Relaxed structures from a DFT study of Be on Ge's site in GeTe (R3m)

They can include metastable forms and reference structures, such as a clean host or a free molecule. Learned potentials proposed many of the starting structures, and made any amorphous part.

A periodic cell (BeGe24Te25, charge -2), relaxed in r2SCAN+rVV10 with forces of up to 0.11 eV/Å left:
50
Lattice="0 0 -10.8076 10.4285 6.0209 -3.6025 0 -12.0418 -3.6025" pbc="T T T"
Be 10.216 -5.887 -17.662
Te 8.373 -7.17 -16.553
Ge 6.25 -8.396 -14.482
Ge 8.345 -4.837 -14.476
Ge 10.38 -1.213 -14.482
Te 0.002 -9.653 -12.977
Te 4.187 -9.618 -12.978
Te 2.105 -6.027 -12.976
Te 8.35 -2.402 -12.953
Te 6.277 1.236 -12.998
Te 6.281 -6 -12.941
Te 4.337 -2.478 -12.83
Ge 2.061 -10.837 -10.922
Ge 4.147 -7.216 -10.891
Ge 2.023 -3.566 -10.918
Ge 4.117 0.015 -10.934
Ge 8.306 0.025 -10.894
Ge 10.409 3.643 -10.921
Ge 8.369 -7.173 -10.78
Ge 6.403 -3.739 -10.803
Ge 10.409 -3.68 -10.761
Te 1.864 -1.041 -9.63
Te 2.095 -8.426 -9.376
Te 6.294 -8.405 -9.385
Te 0.026 -4.798 -9.384
Te 4.195 -4.774 -9.415
Te 6.29 -1.225 -9.397
Te 8.372 2.444 -9.377
Te 8.82 -5.067 -8.906
Ge 4.146 -9.636 -7.306
Ge 2.083 -6.035 -7.295
Ge 6.254 -5.985 -7.348
Ge 4.114 -2.395 -7.332
Ge 8.311 -2.415 -7.308
Ge 6.24 1.183 -7.316
Ge 10.411 1.228 -7.271
Te 0.02 -7.23 -5.797
Te 4.203 -7.21 -5.769
Te 2.107 -3.599 -5.777
Te 6.222 -3.565 -5.832
Te 0.044 0.004 -5.769
Te 4.185 0.016 -5.795
Te 8.352 0.027 -5.754
Ge 2.061 -8.438 -3.697
Ge 4.154 -4.833 -3.665
Ge 6.262 -1.214 -3.659
Ge 8.336 2.441 -3.698
Ge 2.192 -1.3 -3.632
Te 0.076 -2.465 -2.176
Te 2.19 1.178 -2.188

A periodic cell (BeGe24Te25, charge -1, net moment 1 μB), relaxed in r2SCAN+rVV10:
50
Lattice="0 0 -10.8076 10.4285 6.0209 -3.6025 0 -12.0418 -3.6025" pbc="T T T"
Ge 8.343 -4.85 -14.497
Ge 10.404 -1.198 -14.451
Te 0.042 -9.678 -13.022
Te 2.105 -6.048 -12.983
Te 4.176 -2.4 -12.978
Te 8.34 -2.404 -12.958
Te 6.276 1.229 -12.953
Te 8.413 4.853 -13.018
Te 6.275 -6.023 -12.941
Ge 4.186 0.03 -10.973
Ge 4.161 -7.241 -10.892
Ge 8.343 -7.223 -10.873
Ge 2.037 -3.595 -10.913
Ge 10.403 -3.605 -10.89
Ge 8.306 -0.001 -10.878
Ge 10.4 3.621 -10.895
Ge 6.287 -3.661 -10.849
Ge 6.239 3.596 -10.838
Be 0.025 0.012 -9.849
Te 0.016 -4.808 -9.389
Te 4.173 -4.811 -9.362
Te 2.071 -1.152 -9.421
Te 6.25 -1.179 -9.379
Te 4.184 2.414 -9.367
Te 2.095 -8.431 -9.335
Te 8.338 -4.808 -9.332
Te 8.353 2.421 -9.334
Ge 6.253 -6.015 -7.356
Ge 2.094 -6.051 -7.264
Ge 8.336 -2.473 -7.309
Ge 2.101 1.21 -7.256
Ge 6.245 1.194 -7.289
Ge 4.168 -2.443 -7.249
Ge 10.405 1.249 -7.248
Te 0.014 -7.229 -5.774
Te 2.091 -3.618 -5.755
Te 6.277 -3.609 -5.778
Te 0.013 0.001 -5.76
Te 8.356 -0.01 -5.761
Te 6.284 3.626 -5.759
Te 4.201 -7.225 -5.748
Te 4.18 0.002 -5.736
Ge 2.119 -8.44 -3.773
Ge 8.35 2.396 -3.757
Ge 4.151 -4.855 -3.677
Ge 2.08 -1.232 -3.687
Ge 6.234 -1.188 -3.661
Ge 4.11 2.369 -3.652
Te 2.066 1.19 -2.164
Te 0.005 -2.417 -2.131

A periodic cell (BeGe24Te25), relaxed in r2SCAN+rVV10 with forces of up to 0.17 eV/Å left:
50
Lattice="0 0 -10.8076 10.4285 6.0209 -3.6025 0 -12.0418 -3.6025" pbc="T T T"
Te 8.4 -7.183 -16.663
Ge 6.233 -8.43 -14.501
Ge 8.296 -4.843 -14.501
Ge 10.388 -1.184 -14.487
Be 0.016 -12.024 -13.548
Te 0.022 -9.653 -13.093
Te 4.179 -9.612 -13.01
Te 2.099 -6.03 -13.018
Te 6.256 -6.01 -12.987
Te 4.179 -2.39 -13.021
Te 8.342 -2.396 -13.001
Te 6.268 1.231 -13.017
Ge 2.026 -3.605 -10.963
Ge 4.149 0.037 -10.974
Ge 2.071 -10.833 -10.896
Ge 4.147 -7.231 -10.913
Ge 8.308 -7.237 -10.921
Ge 6.262 -3.635 -10.909
Ge 10.396 -3.6 -10.923
Ge 8.298 -0.009 -10.92
Ge 10.372 3.603 -10.898
Te 2.082 -1.155 -9.47
Te 0.003 -12.028 -9.399
Te 2.095 -8.413 -9.386
Te 6.266 -8.413 -9.406
Te 0.015 -4.793 -9.41
Te 4.17 -4.791 -9.413
Te 8.339 -4.795 -9.417
Te 6.246 -1.175 -9.425
Te 8.342 2.419 -9.388
Ge 6.23 -5.995 -7.352
Ge 8.303 -2.439 -7.367
Ge 4.115 -9.655 -7.33
Ge 2.082 -6.026 -7.308
Ge 4.158 -2.436 -7.29
Ge 6.23 1.2 -7.307
Ge 10.408 1.232 -7.301
Te 2.069 -10.837 -5.823
Te 0.008 -7.21 -5.819
Te 4.196 -7.211 -5.814
Te 2.086 -3.604 -5.796
Te 6.272 -3.592 -5.812
Te 4.178 0.015 -5.783
Te 8.357 0 -5.805
Ge 2.092 -8.446 -3.764
Ge 4.132 -4.835 -3.705
Ge 2.074 -1.225 -3.717
Ge 6.241 -1.192 -3.707
Ge 8.336 2.388 -3.74
Te 0.013 -2.398 -2.207

A periodic cell (BeGe24Te25, charge -1, net moment 1 μB), relaxed in r2SCAN+rVV10 with forces of up to 0.16 eV/Å left:
50
Lattice="0 0 -10.8076 10.4285 6.0209 -3.6025 0 -12.0418 -3.6025" pbc="T T T"
Ge 8.348 -4.846 -14.496
Ge 10.408 -1.204 -14.455
Te 0.043 -9.669 -13.006
Te 2.113 -6.035 -12.976
Te 4.17 -2.398 -12.98
Te 8.349 -2.402 -12.953
Te 8.4 4.849 -13.027
Te 6.269 -6.029 -12.933
Te 6.264 1.215 -12.938
Ge 4.197 0.038 -10.976
Ge 4.167 -7.239 -10.881
Ge 6.282 -3.654 -10.859
Ge 2.032 -3.589 -10.902
Ge 10.409 -3.612 -10.898
Ge 8.306 -0.001 -10.873
Ge 10.405 3.626 -10.886
Ge 6.236 3.596 -10.842
Be 0.025 0.009 -9.708
Te 0.018 -4.803 -9.379
Te 4.175 -4.807 -9.36
Te 2.086 -1.155 -9.403
Te 6.259 -1.178 -9.378
Te 4.177 2.408 -9.357
Te 2.092 -8.426 -9.328
Te 8.337 -4.807 -9.327
Te 8.344 2.418 -9.328
Ge 6.253 -6.013 -7.36
Ge 2.093 -6.048 -7.26
Ge 8.337 -2.474 -7.3
Ge 4.165 -2.433 -7.253
Ge 2.099 1.21 -7.258
Ge 6.246 1.198 -7.276
Ge 10.409 1.241 -7.252
Ge 8.347 4.819 -7.29
Te 0.014 -7.237 -5.772
Te 6.281 -3.613 -5.776
Te 8.356 -0.004 -5.754
Te 4.186 -7.229 -5.73
Te 2.101 -3.615 -5.749
Te 0.001 -0.001 -5.732
Te 4.18 0 -5.727
Te 6.285 3.626 -5.746
Ge 2.137 -8.429 -3.774
Ge 4.156 -4.857 -3.67
Ge 2.076 -1.225 -3.689
Ge 6.238 -1.194 -3.656
Ge 4.115 2.375 -3.657
Ge 8.35 2.396 -3.749
Te 2.064 1.191 -2.152
Te 0.007 -2.419 -2.123

A periodic cell (BeGe49Te50, charge -1, net moment 1 μB), relaxed in r2SCAN+rVV10:
100
Lattice="10.4285 -6.0209 -7.205 0 12.0418 -7.205 10.4285 6.0209 7.205" pbc="T T T"
Be 10.436 6.082 -13.53
Ge 10.436 3.574 -10.887
Ge 8.321 7.178 -10.855
Ge 12.541 7.174 -10.864
Te 10.447 -1.145 -9.392
Te 8.342 2.467 -9.4
Te 12.534 2.466 -9.385
Te 6.256 6.068 -9.373
Te 10.436 6.087 -9.398
Te 14.625 6.07 -9.385
Te 4.187 9.7 -9.392
Te 8.346 9.691 -9.361
Te 12.535 9.692 -9.37
Te 16.7 9.688 -9.4
Ge 10.434 1.137 -7.281
Ge 8.351 4.762 -7.291
Ge 12.515 4.77 -7.276
Ge 6.254 8.387 -7.271
Ge 10.429 8.387 -7.267
Ge 14.622 8.385 -7.267
Ge 12.528 11.977 -7.27
Te 10.436 -3.599 -5.89
Te 8.354 0.02 -5.812
Te 12.522 0.014 -5.817
Te 6.273 3.664 -5.8
Te 10.443 3.656 -5.788
Te 14.605 3.667 -5.806
Te 4.156 7.287 -5.812
Te 8.343 7.283 -5.788
Te 12.536 7.291 -5.781
Te 16.725 7.295 -5.807
Te 2.029 10.938 -5.828
Te 6.247 10.899 -5.789
Te 10.433 10.877 -5.795
Te 14.638 10.903 -5.804
Te 18.844 10.94 -5.81
Ge 6.269 -1.25 -3.669
Ge 14.604 -1.246 -3.658
Ge 4.132 2.341 -3.707
Ge 8.332 2.342 -3.663
Ge 12.534 2.347 -3.686
Ge 16.725 2.341 -3.678
Ge 2.099 5.973 -3.675
Ge 6.256 5.971 -3.677
Ge 10.43 5.966 -3.693
Ge 14.6 5.965 -3.692
Ge 18.779 5.965 -3.667
Ge 4.201 9.581 -3.65
Ge 8.357 9.599 -3.69
Ge 12.506 9.598 -3.677
Ge 16.666 9.588 -3.664
Ge 6.274 13.185 -3.672
Ge 10.435 13.242 -3.66
Ge 14.6 13.203 -3.661
Ge 10.434 -1.202 -3.604
Te 2.086 1.226 -2.203
Te 18.798 1.236 -2.203
Te 6.246 1.26 -2.176
Te 10.444 1.269 -2.19
Te 14.626 1.262 -2.171
Te 4.176 4.862 -2.19
Te 8.348 4.857 -2.208
Te 12.524 4.862 -2.212
Te 16.697 4.865 -2.2
Te 6.275 8.483 -2.184
Te 10.448 8.482 -2.194
Te 14.598 8.475 -2.183
Te 8.366 12.104 -2.167
Te 12.524 12.114 -2.179
Te 10.437 15.702 -2.22
Ge 8.33 -0.052 -0.068
Ge 4.161 -0.012 -0.092
Ge 16.703 -0.03 -0.106
Ge 2.134 3.517 -0.118
Ge 18.734 3.539 -0.132
Ge 6.266 3.555 -0.072
Ge 14.598 3.565 -0.073
Ge 4.173 7.169 -0.081
Ge 8.348 7.17 -0.058
Ge 12.519 7.179 -0.08
Ge 16.69 7.176 -0.07
Ge 6.268 10.786 -0.077
Ge 10.428 10.773 -0.089
Ge 14.602 10.772 -0.071
Ge 8.392 14.419 -0.087
Ge 12.482 14.413 -0.098
Ge 10.435 3.581 -0.048
Te 4.198 2.462 1.426
Te 8.351 2.47 1.414
Te 12.53 2.461 1.41
Te 16.686 2.464 1.405
Te 6.271 6.077 1.418
Te 10.441 6.084 1.423
Te 14.606 6.086 1.421
Te 8.364 9.675 1.414
Te 12.517 9.674 1.425
Te 10.444 13.291 1.411
Ge 12.528 4.746 3.519
Ge 8.348 4.753 3.514
Ge 10.437 8.381 3.519

A periodic cell (BeGe49Te50), relaxed in r2SCAN+rVV10:
100
Lattice="10.4285 -6.0209 -7.205 0 12.0418 -7.205 10.4285 6.0209 7.205" pbc="T T T"
Be 10.43 6.028 -13.55
Ge 10.431 3.608 -10.841
Ge 8.341 7.235 -10.839
Ge 12.519 7.234 -10.839
Te 10.429 -1.204 -9.393
Te 8.341 2.412 -9.382
Te 12.523 2.412 -9.382
Te 6.258 6.019 -9.38
Te 10.43 6.02 -9.394
Te 14.605 6.02 -9.382
Te 4.172 9.637 -9.399
Te 8.345 9.65 -9.377
Te 12.516 9.649 -9.377
Te 16.69 9.636 -9.396
Ge 10.429 1.188 -7.257
Ge 6.244 8.443 -7.254
Ge 10.431 8.44 -7.253
Ge 14.617 8.441 -7.254
Ge 8.337 4.816 -7.248
Ge 12.524 4.818 -7.249
Te 10.431 -3.676 -5.839
Te 8.35 -0.034 -5.8
Te 12.509 -0.033 -5.799
Te 6.259 3.617 -5.789
Te 10.432 3.605 -5.789
Te 14.601 3.617 -5.79
Te 4.149 7.249 -5.795
Te 8.334 7.233 -5.786
Te 12.527 7.234 -5.786
Te 16.713 7.25 -5.796
Te 10.432 10.842 -5.791
Te 2.028 10.876 -5.834
Te 6.229 10.855 -5.794
Te 14.633 10.853 -5.795
Te 18.834 10.874 -5.834
Ge 8.334 2.412 -3.651
Ge 6.255 6.021 -3.652
Ge 10.431 6.019 -3.661
Ge 14.607 6.022 -3.653
Ge 6.263 -1.196 -3.637
Ge 10.43 -1.168 -3.624
Ge 14.599 -1.196 -3.635
Ge 4.134 2.393 -3.645
Ge 12.526 2.412 -3.65
Ge 16.725 2.392 -3.645
Ge 2.091 6.028 -3.638
Ge 18.768 6.029 -3.637
Ge 4.194 9.628 -3.629
Ge 8.341 9.643 -3.65
Ge 12.518 9.642 -3.648
Ge 16.667 9.626 -3.627
Ge 6.255 13.247 -3.634
Ge 14.606 13.246 -3.635
Ge 10.431 13.297 -3.644
Te 2.075 1.194 -2.188
Te 6.247 1.204 -2.187
Te 10.431 1.211 -2.177
Te 14.613 1.205 -2.187
Te 18.787 1.196 -2.188
Te 4.168 4.811 -2.188
Te 8.34 4.818 -2.201
Te 12.523 4.817 -2.203
Te 16.693 4.81 -2.187
Te 6.26 8.427 -2.181
Te 10.429 8.433 -2.203
Te 14.601 8.429 -2.18
Te 8.349 12.054 -2.187
Te 12.514 12.053 -2.187
Te 10.429 15.675 -2.189
Ge 4.154 0.036 -0.071
Ge 16.708 0.038 -0.071
Ge 2.109 3.579 -0.081
Ge 18.754 3.577 -0.078
Ge 10.431 10.837 -0.054
Ge 12.482 14.45 -0.075
Ge 8.379 14.452 -0.075
Ge 8.337 0.002 -0.046
Ge 12.525 0.002 -0.047
Ge 6.265 3.616 -0.047
Ge 10.43 3.618 -0.042
Ge 14.595 3.616 -0.046
Ge 4.166 7.217 -0.047
Ge 8.345 7.232 -0.047
Ge 12.514 7.231 -0.048
Ge 16.694 7.218 -0.046
Ge 6.264 10.849 -0.048
Ge 14.595 10.847 -0.046
Te 4.18 2.414 1.417
Te 8.347 2.419 1.424
Te 12.514 2.419 1.423
Te 16.681 2.416 1.417
Te 6.263 6.025 1.419
Te 10.431 6.025 1.417
Te 14.597 6.024 1.42
Te 8.346 9.637 1.418
Te 12.513 9.635 1.419
Te 10.431 13.24 1.412
Ge 8.344 4.819 3.554
Ge 12.515 4.817 3.554
Ge 10.43 8.425 3.559

A periodic cell (BeGe49Te50), relaxed in r2SCAN+rVV10:
100
Lattice="10.4285 -6.0209 -7.205 0 12.0418 -7.205 10.4285 6.0209 7.205" pbc="T T T"
Be 10.425 6.078 -13.532
Ge 10.432 3.574 -10.863
Ge 8.325 7.173 -10.836
Ge 12.537 7.174 -10.836
Te 10.426 -1.147 -9.392
Te 8.332 2.466 -9.384
Te 12.519 2.469 -9.383
Te 6.242 6.068 -9.369
Te 10.427 6.08 -9.382
Te 14.612 6.069 -9.368
Te 4.167 9.688 -9.384
Te 8.331 9.685 -9.36
Te 12.518 9.684 -9.36
Te 16.684 9.689 -9.386
Ge 10.432 1.126 -7.261
Ge 8.35 4.76 -7.265
Ge 12.512 4.761 -7.264
Ge 6.249 8.39 -7.252
Ge 14.613 8.389 -7.251
Ge 8.333 11.985 -7.25
Ge 12.528 11.983 -7.25
Ge 10.429 8.39 -7.236
Te 10.425 -3.602 -5.87
Te 8.345 0.015 -5.801
Te 12.508 0.013 -5.801
Te 6.259 3.664 -5.795
Te 10.427 3.65 -5.792
Te 14.59 3.664 -5.792
Te 4.142 7.292 -5.802
Te 8.328 7.279 -5.782
Te 12.521 7.281 -5.78
Te 16.711 7.29 -5.801
Te 2.017 10.932 -5.808
Te 6.225 10.902 -5.79
Te 10.425 10.884 -5.784
Te 14.625 10.903 -5.789
Te 18.829 10.933 -5.806
Ge 4.143 2.34 -3.675
Ge 8.33 2.349 -3.655
Ge 12.532 2.348 -3.655
Ge 16.72 2.343 -3.672
Ge 2.091 5.973 -3.654
Ge 6.256 5.968 -3.661
Ge 10.431 5.959 -3.686
Ge 14.607 5.969 -3.661
Ge 18.771 5.974 -3.654
Ge 8.35 9.589 -3.66
Ge 12.515 9.588 -3.662
Ge 6.262 -1.252 -3.637
Ge 14.596 -1.251 -3.635
Ge 10.43 -1.206 -3.595
Ge 4.192 9.587 -3.642
Ge 16.667 9.586 -3.642
Ge 6.266 13.196 -3.648
Ge 10.429 13.246 -3.643
Ge 14.595 13.195 -3.647
Te 2.077 1.229 -2.194
Te 18.779 1.228 -2.187
Te 6.239 1.259 -2.172
Te 10.426 1.264 -2.179
Te 14.614 1.26 -2.171
Te 4.163 4.862 -2.186
Te 8.338 4.863 -2.203
Te 12.514 4.862 -2.205
Te 16.69 4.864 -2.185
Te 6.256 8.476 -2.17
Te 10.427 8.475 -2.201
Te 14.597 8.473 -2.166
Te 8.342 12.102 -2.175
Te 12.507 12.101 -2.175
Te 10.428 15.703 -2.2
Ge 4.156 -0.021 -0.064
Ge 16.702 -0.022 -0.065
Ge 2.121 3.534 -0.1
Ge 18.739 3.535 -0.098
Ge 6.264 3.562 -0.053
Ge 14.598 3.563 -0.056
Ge 4.169 7.175 -0.055
Ge 16.696 7.175 -0.055
Ge 10.43 10.77 -0.052
Ge 14.601 10.785 -0.051
Ge 8.383 14.413 -0.071
Ge 12.479 14.412 -0.07
Ge 10.431 3.57 -0.036
Ge 8.337 7.173 -0.046
Ge 12.522 7.171 -0.046
Ge 6.261 10.78 -0.048
Te 4.173 2.468 1.42
Te 8.338 2.462 1.416
Te 12.516 2.46 1.414
Te 16.677 2.465 1.42
Te 6.255 6.078 1.425
Te 10.425 6.073 1.427
Te 14.595 6.079 1.422
Te 8.349 9.677 1.427
Te 12.505 9.675 1.427
Te 10.426 13.289 1.417
Ge 8.345 4.753 3.54
Ge 12.517 4.755 3.538
Ge 10.431 8.367 3.55

A periodic cell (BeGe24Te25), relaxed in r2SCAN+rVV10:
50
Lattice="0 0 -10.8076 10.4285 6.0209 -3.6025 0 -12.0418 -3.6025" pbc="T T T"
Te 8.62 -7.062 -16.801
Ge 8.312 -4.832 -14.479
Ge 10.408 -1.194 -14.458
Te 0.053 -9.646 -13.012
Te 2.084 -6.023 -12.982
Te 6.229 -6.029 -12.976
Te 4.153 -2.393 -12.984
Te 8.334 -2.417 -12.973
Te 6.309 1.26 -13.019
Ge 4.108 -7.238 -10.869
Ge 2.086 -3.585 -10.895
Ge 6.205 -3.618 -10.905
Ge 4.176 -0.002 -10.895
Ge 8.339 -0.026 -10.878
Ge 6.237 3.6 -10.87
Ge 10.398 3.596 -10.879
Ge 10.389 -3.679 -10.793
Be 0.294 0.165 -10.492
Te 0.031 -4.804 -9.369
Te 4.147 -4.802 -9.379
Te 8.237 -4.803 -9.428
Te 2.106 -1.154 -9.407
Te 6.251 -1.203 -9.381
Te 4.192 2.418 -9.373
Te 8.324 2.39 -9.374
Te 2.065 -8.44 -9.347
Te 10.403 6.006 -9.349
Ge 4.41 -9.494 -7.445
Ge 2.103 -6.023 -7.274
Ge 6.335 -5.976 -7.291
Ge 4.172 -2.432 -7.257
Ge 8.367 -2.421 -7.292
Ge 6.221 1.154 -7.268
Ge 10.398 1.16 -7.303
Ge 8.388 4.844 -7.33
Ge 2.082 1.2 -7.234
Te 0.008 -7.25 -5.778
Te 4.244 -7.208 -5.812
Te 2.075 -3.617 -5.772
Te 6.286 -3.593 -5.769
Te 8.344 -0.025 -5.774
Te 10.386 3.516 -5.829
Te 4.157 -0.013 -5.745
Te 6.223 3.593 -5.733
Te 1.633 -11.097 -5.392
Ge 2.087 -8.425 -3.687
Ge 4.147 -4.809 -3.676
Ge 6.263 -1.191 -3.67
Ge 8.425 2.454 -3.687
Ge 2.009 -1.205 -3.589

A periodic cell (BeGe24Te25), relaxed in r2SCAN+rVV10 with forces of up to 0.11 eV/Å left:
50
Lattice="0 0 -10.8076 10.4285 6.0209 -3.6025 0 -12.0418 -3.6025" pbc="T T T"
Ge 8.299 -4.825 -14.493
Ge 10.411 -1.159 -14.444
Te 0.076 -9.689 -13.046
Te 2.157 -6.063 -12.964
Te 6.339 1.211 -12.962
Te 8.459 4.875 -13.039
Te 6.316 -6.035 -12.941
Te 4.258 -2.436 -12.927
Te 8.416 -2.413 -12.932
Ge 4.173 -7.273 -10.873
Ge 6.176 -3.575 -10.914
Ge 8.339 0 -10.889
Ge 2.097 -3.584 -10.836
Ge 4.161 -0.065 -10.827
Ge 6.244 3.583 -10.843
Te 4.237 -4.824 -9.359
Te 6.326 -1.202 -9.356
Te 2.149 -8.449 -9.336
Te 8.503 -4.873 -9.263
Te 0.063 -4.809 -9.337
Te 2.16 -1.208 -9.348
Te 4.235 2.394 -9.342
Te 8.401 2.401 -9.334
Ge 4.091 -2.392 -7.383
Ge 2.085 -6.041 -7.265
Ge 0.001 -2.398 -7.257
Ge 6.253 1.209 -7.268
Ge 8.376 4.758 -7.255
Ge 0.075 -9.647 -7.236
Ge 6.209 -6.019 -7.248
Ge 8.322 -2.392 -7.234
Ge 2.1 1.159 -7.246
Be 9.555 -5.463 -7.102
Te 0.074 -7.238 -5.756
Te 2.139 -3.617 -5.775
Te 4.222 -7.242 -5.734
Te 6.313 -3.599 -5.73
Te 0.068 -0.012 -5.734
Te 4.239 -0.01 -5.745
Te 8.416 0.015 -5.715
Te 6.331 3.604 -5.738
Ge 2.099 -8.435 -3.728
Ge 4.183 -4.868 -3.667
Ge 2.073 -1.214 -3.699
Ge 4.152 2.364 -3.692
Ge 8.337 2.396 -3.69
Ge 0.024 -4.804 -3.644
Ge 6.292 -1.227 -3.64
Te 0.091 -2.422 -2.143
Te 2.155 1.166 -2.149

A periodic cell (BeGe24Te25), relaxed in HSE06:
50
Lattice="0 0 -10.8076 10.4285 6.0209 -3.6025 0 -12.0418 -3.6025" pbc="T T T"
Ge 8.313 -4.846 -14.442
Ge 10.402 -1.187 -14.439
Te 0.033 -9.67 -13.053
Te 2.103 -6.052 -12.987
Te 6.26 -6.022 -12.956
Te 4.179 -2.4 -12.985
Te 8.345 -2.401 -12.966
Te 6.285 1.228 -12.988
Te 8.429 4.862 -13.021
Ge 4.159 -7.24 -10.86
Ge 2.043 -3.615 -10.916
Ge 6.269 -3.632 -10.858
Ge 10.409 -3.607 -10.872
Ge 4.164 0.026 -10.925
Ge 8.31 -0.014 -10.866
Ge 6.242 3.598 -10.841
Ge 10.389 3.593 -10.841
Be 0.035 0.02 -9.889
Te 2.068 -1.161 -9.454
Te 0.021 -4.809 -9.378
Te 4.174 -4.801 -9.374
Te 8.334 -4.8 -9.396
Te 6.246 -1.18 -9.383
Te 4.188 2.418 -9.37
Te 8.348 2.407 -9.351
Te 2.099 -8.425 -9.348
Ge 2.094 -6.035 -7.256
Ge 6.256 -6.001 -7.297
Ge 8.325 -2.455 -7.314
Ge 6.242 1.198 -7.255
Ge 10.424 1.219 -7.255
Ge 8.323 4.802 -7.27
Ge 4.175 -2.45 -7.235
Ge 2.086 1.202 -7.231
Te 0.013 -7.226 -5.783
Te 4.208 -7.22 -5.784
Te 2.092 -3.616 -5.762
Te 6.278 -3.602 -5.774
Te 0.009 -0.002 -5.761
Te 8.365 -0.018 -5.774
Te 6.276 3.623 -5.768
Te 4.183 0.003 -5.75
Ge 2.105 -8.455 -3.722
Ge 4.143 -4.842 -3.661
Ge 2.087 -1.23 -3.668
Ge 6.251 -1.193 -3.656
Ge 4.131 2.379 -3.684
Ge 8.36 2.389 -3.698
Te 0.013 -2.428 -2.19
Te 2.087 1.2 -2.202

A periodic cell (BeGe24Te25, charge -1, net moment 1 μB), relaxed in HSE06:
50
Lattice="0 0 -10.8076 10.4285 6.0209 -3.6025 0 -12.0418 -3.6025" pbc="T T T"
Ge 8.343 -4.847 -14.492
Ge 10.405 -1.206 -14.455
Te 0.039 -9.689 -13.032
Te 2.106 -6.037 -12.99
Te 4.172 -2.399 -12.984
Te 8.345 -2.401 -12.962
Te 6.27 1.218 -12.958
Te 8.414 4.854 -13.029
Te 6.276 -6.029 -12.945
Ge 4.186 0.027 -10.958
Ge 4.159 -7.232 -10.879
Ge 6.279 -3.661 -10.851
Ge 2.037 -3.594 -10.899
Ge 10.407 -3.607 -10.887
Ge 8.306 -0.001 -10.873
Ge 10.405 3.622 -10.889
Ge 6.244 3.601 -10.847
Be 0.019 0.007 -9.859
Te 0.014 -4.812 -9.395
Te 4.177 -4.807 -9.364
Te 6.257 -1.183 -9.387
Te 2.06 -1.149 -9.43
Te 4.191 2.417 -9.374
Te 2.096 -8.428 -9.341
Te 8.342 -4.802 -9.335
Te 8.348 2.424 -9.343
Ge 2.091 -6.048 -7.256
Ge 6.255 -6.016 -7.343
Ge 8.339 -2.469 -7.296
Ge 2.1 1.209 -7.253
Ge 6.248 1.191 -7.276
Ge 8.342 4.813 -7.261
Ge 4.161 -2.434 -7.25
Ge 10.4 1.241 -7.248
Te 0.012 -7.233 -5.78
Te 4.192 -7.226 -5.753
Te 2.096 -3.619 -5.759
Te 6.271 -3.608 -5.792
Te 0.008 0 -5.769
Te 8.357 -0.006 -5.762
Te 6.281 3.624 -5.769
Te 4.181 0.003 -5.74
Ge 2.12 -8.437 -3.754
Ge 4.154 -4.854 -3.668
Ge 2.082 -1.231 -3.682
Ge 6.238 -1.192 -3.653
Ge 8.348 2.397 -3.74
Ge 4.114 2.371 -3.647
Te 2.069 1.191 -2.171
Te 0.015 -2.421 -2.132

A periodic cell (BeGe24Te25, charge -2), relaxed in HSE06:
50
Lattice="0 0 -10.8076 10.4285 6.0209 -3.6025 0 -12.0418 -3.6025" pbc="T T T"
Be 10.214 -5.887 -17.65
Te 8.368 -7.176 -16.554
Ge 6.247 -8.394 -14.474
Ge 8.356 -4.84 -14.468
Ge 10.378 -1.212 -14.477
Te 0.006 -9.646 -12.985
Te 4.182 -9.614 -12.986
Te 2.1 -6.036 -12.983
Te 6.274 -5.99 -12.957
Te 8.343 -2.402 -12.963
Te 6.284 1.24 -13.005
Te 4.361 -2.489 -12.824
Ge 2.058 -10.834 -10.917
Ge 4.147 -7.215 -10.882
Ge 2.021 -3.563 -10.924
Ge 4.119 0.018 -10.932
Ge 8.303 0.017 -10.887
Ge 10.41 3.643 -10.918
Ge 8.363 -7.161 -10.775
Ge 6.412 -3.748 -10.785
Ge 10.405 -3.685 -10.751
Te 1.862 -1.039 -9.639
Te 2.089 -8.427 -9.384
Te 6.288 -8.403 -9.39
Te 0.019 -4.792 -9.393
Te 4.187 -4.778 -9.421
Te 6.286 -1.226 -9.401
Te 8.373 2.443 -9.387
Te 8.868 -5.097 -8.899
Ge 4.144 -9.639 -7.296
Ge 2.078 -6.03 -7.289
Ge 6.267 -5.978 -7.347
Ge 4.114 -2.396 -7.327
Ge 8.314 -2.429 -7.309
Ge 6.239 1.188 -7.308
Ge 10.415 1.237 -7.256
Te 0.015 -7.227 -5.799
Te 4.206 -7.2 -5.787
Te 2.102 -3.595 -5.787
Te 6.217 -3.565 -5.836
Te 0.05 -0.002 -5.77
Te 4.181 0.019 -5.804
Te 8.351 0.016 -5.773
Ge 2.062 -8.441 -3.693
Ge 4.145 -4.826 -3.659
Ge 6.264 -1.211 -3.653
Ge 8.337 2.443 -3.696
Ge 2.205 -1.311 -3.616
Te 0.063 -2.441 -2.177
Te 2.176 1.171 -2.191

A periodic cell (BeGe24Te25), relaxed in DD-RSH-CAM:
50
Lattice="0 0 -10.8076 10.4285 6.0209 -3.6025 0 -12.0418 -3.6025" pbc="T T T"
Ge 8.313 -4.848 -14.456
Ge 10.401 -1.184 -14.45
Te 0.034 -9.669 -13.046
Te 2.103 -6.054 -12.974
Te 4.181 -2.401 -12.971
Te 8.345 -2.404 -12.953
Te 6.286 1.229 -12.974
Te 8.431 4.863 -13.011
Te 6.26 -6.022 -12.942
Ge 4.16 -7.243 -10.876
Ge 2.043 -3.614 -10.932
Ge 6.272 -3.632 -10.867
Ge 10.41 -3.607 -10.886
Ge 4.165 0.026 -10.943
Ge 8.31 -0.014 -10.879
Ge 6.24 3.597 -10.85
Ge 10.387 3.594 -10.855
Be 0.037 0.021 -9.902
Te 0.023 -4.807 -9.365
Te 4.172 -4.801 -9.36
Te 8.338 -4.803 -9.379
Te 2.069 -1.161 -9.446
Te 6.244 -1.179 -9.37
Te 4.186 2.417 -9.355
Te 2.098 -8.426 -9.334
Te 8.348 2.407 -9.337
Ge 2.094 -6.035 -7.27
Ge 6.255 -6.001 -7.314
Ge 8.326 -2.455 -7.33
Ge 6.241 1.199 -7.271
Ge 10.425 1.221 -7.264
Ge 8.324 4.802 -7.284
Ge 4.177 -2.452 -7.246
Ge 2.085 1.201 -7.245
Te 0.012 -7.224 -5.769
Te 4.21 -7.22 -5.77
Te 6.281 -3.602 -5.761
Te 8.364 -0.018 -5.76
Te 6.275 3.623 -5.755
Te 2.09 -3.615 -5.748
Te 0.009 -0.001 -5.746
Te 4.182 0.003 -5.736
Ge 2.106 -8.454 -3.739
Ge 4.143 -4.841 -3.674
Ge 2.087 -1.23 -3.681
Ge 6.251 -1.193 -3.67
Ge 4.129 2.378 -3.695
Ge 8.36 2.389 -3.714
Te 0.013 -2.423 -2.173
Te 2.08 1.196 -2.186
